W3Ta4 (R-3m)

This crystal was modelled from W3Mo4 (R-3m; itself made from Mo by substitution) by replacing Mo by Ta.

Method
The geometry is from PBEsol (420 eV cutoff) under symmetry constraints. Values from the machine-learned potential PET-OMat-S follow a separate relaxation.

Computing times, on virtual CPUs of a shared Intel Xeon (Granite Rapids) server
Method | k-points | One run
PBEsol | 15×15×15 | 3.9 min on 2 CPUs
r2SCAN | 15×15×15 | 1.9 min on 2 CPUs
PET-OMat-S | n/a | under 1 s on 1 CPU
One run is the wall time to compute the 7-atom cell from scratch, at fixed geometry with those k-points, plus any analysis of its bands, orbitals and charges, which differs between methods.

A machine-learned potential finds that this structure, once disturbed, distorts and gains at least 343 meV per atom. The density of states is a broadened average over interpolated bands, and can be 20% or more from the value at the Fermi level itself.

Structure
Trigonal, R-3m (No. 166, hexagonal axes), with a = 3.027 Å, c = 45.589 Å
Ta 6c (0, 0, 0.2872), 6c (0, 0, 0.4299)
W 3a (0, 0, 0), 6c (0, 0, 0.1446)

Properties
Property | PBEsol | PET-OMat-S
Formation energy (eV/atom) | 0.325 | 0.302
Volume per atom (Å³) | 17.22 | 17.81
Density of states at E_F (states/eV per atom) | 0.88 | n/a

It has no band gap in PBEsol, and the states at the Fermi level are mainly Ta d and W d.

Stability
At 0 K, PET-OMat-S finds it unstable against strain. In PBEsol it is unstable against its elements.